Relaxed structures: MgCdCu2O4

Hydrostatic pressure was applied to MgCdCu2O4. The atoms and the lattice relaxed at each pressure.

MgCdCu2O4 (P4mm), at 2.5 GPa, relaxed in r2SCAN+rVV10 (VASP):
{"group": "P4mm", "cell": {"a": 3.87, "c": 6.376}, "sites": [["Cd", "1b", 0.5, 0.5, 0.3645], ["Cu", "1a", 0, 0, 0.5654], ["Cu", "1b", 0.5, 0.5, 0.9548], ["Mg", "1a", 0, 0, 0.0182], ["O", "2c", 0, 0.5, 0.0139], ["O", "2c", 0, 0.5, 0.5347]]}

MgCdCu2O4 (P4mm), at 2.5 GPa, relaxed in rev-vdW-DF2 (VASP):
{"group": "P4mm", "cell": {"a": 3.902, "c": 6.484}, "sites": [["Cd", "1b", 0.5, 0.5, 0.3659], ["Cu", "1a", 0, 0, 0.567], ["Cu", "1b", 0.5, 0.5, 0.9581], ["Mg", "1a", 0, 0, 0.0199], ["O", "2c", 0, 0.5, 0.0132], ["O", "2c", 0, 0.5, 0.5314]]}

MgCdCu2O4 (P4mm), at 5 GPa, relaxed in r2SCAN+rVV10 (VASP):
{"group": "P4mm", "cell": {"a": 3.849, "c": 6.175}, "sites": [["Cd", "1b", 0.5, 0.5, 0.3588], ["Cu", "1a", 0, 0, 0.5687], ["Cu", "1b", 0.5, 0.5, 0.9392], ["Mg", "1a", 0, 0, 0.0298], ["O", "2c", 0, 0.5, 0.014], ["O", "2c", 0, 0.5, 0.5378]]}

MgCdCu2O4 (P4mm), at 5 GPa, relaxed in rev-vdW-DF2 (VASP):
{"group": "P4mm", "cell": {"a": 3.877, "c": 6.24}, "sites": [["Cd", "1b", 0.5, 0.5, 0.3595], ["Cu", "1a", 0, 0, 0.5711], ["Cu", "1b", 0.5, 0.5, 0.9399], ["Mg", "1a", 0, 0, 0.0348], ["O", "2c", 0, 0.5, 0.0125], ["O", "2c", 0, 0.5, 0.5349]]}

MgCdCu2O4 (P4mm), at 7.5 GPa, relaxed in r2SCAN+rVV10 (VASP):
{"group": "P4mm", "cell": {"a": 3.829, "c": 6.03}, "sites": [["Cd", "1b", 0.5, 0.5, 0.3538], ["Cu", "1a", 0, 0, 0.5716], ["Cu", "1b", 0.5, 0.5, 0.9267], ["Mg", "1a", 0, 0, 0.0385], ["O", "2c", 0, 0.5, 0.0145], ["O", "2c", 0, 0.5, 0.5403]]}

MgCdCu2O4 (P4mm), at 7.5 GPa, relaxed in rev-vdW-DF2 (VASP):
{"group": "P4mm", "cell": {"a": 3.856, "c": 6.079}, "sites": [["Cd", "1b", 0.5, 0.5, 0.3544], ["Cu", "1a", 0, 0, 0.5738], ["Cu", "1b", 0.5, 0.5, 0.9273], ["Mg", "1a", 0, 0, 0.0447], ["O", "2c", 0, 0.5, 0.0125], ["O", "2c", 0, 0.5, 0.5374]]}
